Relaxed structures: BaTiO3

Biaxial strain was applied to BaTiO3 in the (111) plane. Positive strain is tensile. The atoms and the rest of the lattice relaxed, so that the only stress is the imposed one.

BaTiO3 (Pm-3m), -1.2% biaxial strain in the (111) plane, relaxed in PBE (GPAW):
{"group": "R-3m", "cell": {"a": 5.63, "c": 7.024}, "sites": [["Ba", "3a", 0, 0, 0], ["O", "9e", 0, 0.5, 0], ["Ti", "3b", 0, 0, 0.5]]}

BaTiO3 (Pm-3m), +1.2% biaxial strain in the (111) plane, relaxed in PBE (GPAW):
{"group": "R-3m", "cell": {"a": 5.767, "c": 6.937}, "sites": [["Ba", "3a", 0, 0, 0], ["O", "9e", 0, 0.5, 0], ["Ti", "3b", 0, 0, 0.5]]}

BaTiO3 (Pm-3m), +2.4% biaxial strain in the (111) plane, relaxed in PBE (GPAW):
{"group": "R-3m", "cell": {"a": 5.835, "c": 6.898}, "sites": [["Ba", "3a", 0, 0, 0], ["O", "9e", 0, 0.5, 0], ["Ti", "3b", 0, 0, 0.5]]}

BaTiO3 (Pm-3m), +2.4% biaxial strain in the (111) plane, other dimensions held, relaxed in PBE (GPAW):
{"group": "R-3m", "cell": {"a": 5.835, "c": 6.979}, "sites": [["Ba", "3a", 0, 0, 0], ["O", "9e", 0, 0.5, 0], ["Ti", "3b", 0, 0, 0.5]]}
